Mg3ZnSe4 (P4/mmm)

This crystal was built from Mg3ZnO4 (R-3m; itself made from MgO by substitution) by relaxing it anew from a structure of space group P4/mmm, then replacing O by Se.

LDA: plane-wave DFT (VASP), gave the structure
HSE06@PBE: hybrid DFT (GPAW), at the LDA geometry
MACE-MPA-0: machine-learned potential, relaxed for itself
r2SCAN: meta-GGA DFT (VASP), at the LDA geometry

Computing times, on virtual CPUs of a shared server
Method | k-points | One run
LDA (VASP) | 7×7×3 | not given
r2SCAN (VASP) | 7×7×3 | not given
HSE06@PBE (GPAW) | 4×4×2 | 2.8 min on 4 CPUs
MACE-MPA-0 | n/a | under 1 s on 1 CPU
One run is the wall time to compute the 8-atom cell from scratch, at fixed geometry with those k-points, plus any analysis of its bands, orbitals and charges, which differs between methods.

A machine-learned potential finds that this structure, once disturbed, distorts and gains at least 7 meV per atom.

Tetragonal, P4/mmm (No. 123), with a = 3.788 Å, c = 10.716 Å
Se 2g (0, 0, 0.2449), 1c (1/2, 1/2, 0), 1d (1/2, 1/2, 1/2)
Mg 2h (1/2, 1/2, 0.2476), 1b (0, 0, 1/2)
Zn 1a (0, 0, 0)

Mg has 6 Se at 2.65 to 2.73 Å; Zn has 6 Se at 2.62 to 2.68 Å.

Property | Method and value
Band gap (eV) | LDA gives 0.21, HSE06@PBE gives 1.16, r2SCAN gives 0.83
Formation energy (eV/atom) | LDA gives −1.061, MACE-MPA-0 gives −1.039
Volume per atom (Å³) | LDA gives 19.22, MACE-MPA-0 gives 20.46
Bulk modulus (GPa) | LDA gives 73, MACE-MPA-0 gives 63
Harmonic-mean electron mass (m_e) | r2SCAN gives 0.269
Harmonic-mean hole mass (m_e) | r2SCAN gives 0.46
Shear modulus (GPa) | LDA gives 47, MACE-MPA-0 gives 41
Debye temperature from elasticity (K) | LDA gives 382, MACE-MPA-0 gives 358
Highest TO phonon at Γ (cm⁻¹) | LDA gives 250, MACE-MPA-0 gives 247

At 0 K, LDA finds a vibration that is very soft or unstable.